Crystal record: Cs4RbKP2 (P-6m2)

This crystal was modelled from Cs4RbKSb2 (P-6m2) by replacing Sb by P.

Structure relaxed by HSE06 in the program VASP. Relaxed separately: r2SCAN (VASP) and the machine-learned potential PET-MAD-S 1.6.

Computing times, on virtual CPUs of a shared Intel Xeon server
Method | k-points | One run
HSE06 (VASP) | 4×4×2 | 10 min on 16 CPUs
r2SCAN (VASP) | 7×7×3 | 5 min on 1 CPU
TPSS (VASP) | 7×7×3 | 8.3 min on 1 CPU
SCAN0 (VASP) | 4×4×2 | 4.6 min on 8 CPUs
PET-MAD-S 1.6 | n/a | under 1 s on 1 CPU
One run is the wall time to compute the 8-atom cell from scratch, at fixed geometry with those k-points, plus any analysis of its bands, orbitals and charges, which differs between methods. Semilocal runs correct the energies, forces and stresses of HSE06 (VASP) for a coarse k-mesh, and a single run's time leaves them out.

The formation energy's elemental references include orthorhombic P.

The crystal is hexagonal (P-6m2). Its primitive cell in JSON:
{"lattice_angstrom": [[5.9432, 0.0, 0.0], [-2.9716, 5.147, 0.0], [0.0, 0.0, 11.3434]], "species": ["K", "Rb", "P", "P", "Cs", "Cs", "Cs", "Cs"], "fractional": [[0.6667, 0.3333, 0.5], [0.6667, 0.3333, 0.0], [0.0, 0.0, 0.0], [0.3333, 0.6667, 0.5], [0.0, 0.0, 0.3335], [0.0, 0.0, 0.6665], [0.3333, 0.6667, 0.1666], [0.3333, 0.6667, 0.8334]]}

Property | Method and value
Band gap (eV) | HSE06 gives 0.59, r2SCAN gives 0.33
Formation energy (eV/atom) | HSE06 gives −0.170, r2SCAN gives −0.305, PET-MAD-S 1.6 gives −0.309
Volume per atom (Å³) | HSE06 gives 43.37, r2SCAN gives 43.07, PET-MAD-S 1.6 gives 43.08
Bulk modulus (GPa) | PET-MAD-S 1.6 gives 13

In HSE06 the gap is indirect; the valence edge is mainly P p. SCAN0 typically makes a semiconductor's gap 0.7 eV too wide. The hybrid SCAN0 in the program VASP disagrees on the band gap, giving 1.27 eV. Local-orbital LDA in the program SIESTA disagrees on the volume per atom, giving 37.28 Å³.

At 0 K, PET-MAD-S 1.6 finds a vibration that is very soft or unstable.